Relaxed structures: MgCo3Ni3Sn6

Biaxial strain was applied to MgCo3Ni3Sn6 in the (001) plane. Positive strain is tensile. Indices refer to the conventional cell of the ordered crystal (Cmm2). On the hexagonal axes of the simpler crystal in which Co and Ni aren't told apart, (001) is of the type {0001}. The atoms and the rest of the lattice relaxed, so that the only stress is the imposed one.

MgCo3Ni3Sn6 (Cmm2), -1.6% biaxial strain in the (001) plane, spin-polarized, relaxed in PBEsol (VASP):
{"group": "Cmm2", "cell": {"a": 5.212, "b": 9.013, "c": 8.524}, "sites": [["Co", "2b", 0, 0.5, 0.2486], ["Co", "4c", 0.25, 0.25, 0.7513], ["Mg", "2a", 0, 0, 0.9997], ["Ni", "2b", 0, 0.5, 0.7514], ["Ni", "4c", 0.25, 0.25, 0.2482], ["Sn", "2a", 0, 0, 0.3294], ["Sn", "2a", 0, 0, 0.6721], ["Sn", "4e", 0, 0.3332, 0.5012], ["Sn", "4e", 0, 0.3333, 0.9988]]}

MgCo3Ni3Sn6 (Cmm2), -0.8% biaxial strain in the (001) plane, spin-polarized, relaxed in PBEsol (VASP):
{"group": "Cmm2", "cell": {"a": 5.254, "b": 9.087, "c": 8.485}, "sites": [["Co", "2b", 0, 0.5, 0.2486], ["Co", "4c", 0.25, 0.25, 0.7512], ["Mg", "2a", 0, 0, 0.9996], ["Ni", "2b", 0, 0.5, 0.7511], ["Ni", "4c", 0.25, 0.25, 0.2485], ["Sn", "2a", 0, 0, 0.3295], ["Sn", "2a", 0, 0, 0.6719], ["Sn", "4e", 0, 0.3332, 0.5012], ["Sn", "4e", 0, 0.3333, 0.9988]]}

MgCo3Ni3Sn6 (Cmm2), +0.8% biaxial strain in the (001) plane, spin-polarized, relaxed in PBEsol (VASP):
{"group": "Cmm2", "cell": {"a": 5.339, "b": 9.233, "c": 8.411}, "sites": [["Co", "2b", 0, 0.5, 0.2486], ["Co", "4c", 0.25, 0.25, 0.7511], ["Mg", "2a", 0, 0, 0.9996], ["Ni", "2b", 0, 0.5, 0.7506], ["Ni", "4c", 0.25, 0.25, 0.249], ["Sn", "2a", 0, 0, 0.3297], ["Sn", "2a", 0, 0, 0.6715], ["Sn", "4e", 0, 0.3331, 0.5012], ["Sn", "4e", 0, 0.3333, 0.9988]]}

MgCo3Ni3Sn6 (Cmm2), +1.6% biaxial strain in the (001) plane, spin-polarized, relaxed in PBEsol (VASP):
{"group": "Cmm2", "cell": {"a": 5.381, "b": 9.306, "c": 8.376}, "sites": [["Co", "2b", 0, 0.5, 0.7514], ["Co", "4c", 0.25, 0.25, 0.249], ["Mg", "2a", 0, 0, 0.0003], ["Ni", "2b", 0, 0.5, 0.2496], ["Ni", "4c", 0.25, 0.25, 0.7509], ["Sn", "2a", 0, 0, 0.3285], ["Sn", "2a", 0, 0, 0.6702], ["Sn", "4e", 0, 0.3331, 0.4989], ["Sn", "4e", 0, 0.3332, 0.0013]]}

MgCo3Ni3Sn6 (Cmm2), +1.6% biaxial strain in the (001) plane, other dimensions held, spin-polarized, relaxed in PBEsol (VASP):
{"group": "Cmm2", "cell": {"a": 5.381, "b": 9.306, "c": 8.448}, "sites": [["Co", "2b", 0, 0.5, 0.7513], ["Co", "4c", 0.25, 0.25, 0.249], ["Mg", "2a", 0, 0, 0.0005], ["Ni", "2b", 0, 0.5, 0.2496], ["Ni", "4c", 0.25, 0.25, 0.7508], ["Sn", "2a", 0, 0, 0.3286], ["Sn", "2a", 0, 0, 0.6703], ["Sn", "4e", 0, 0.3331, 0.4987], ["Sn", "4e", 0, 0.3332, 0.0013]]}
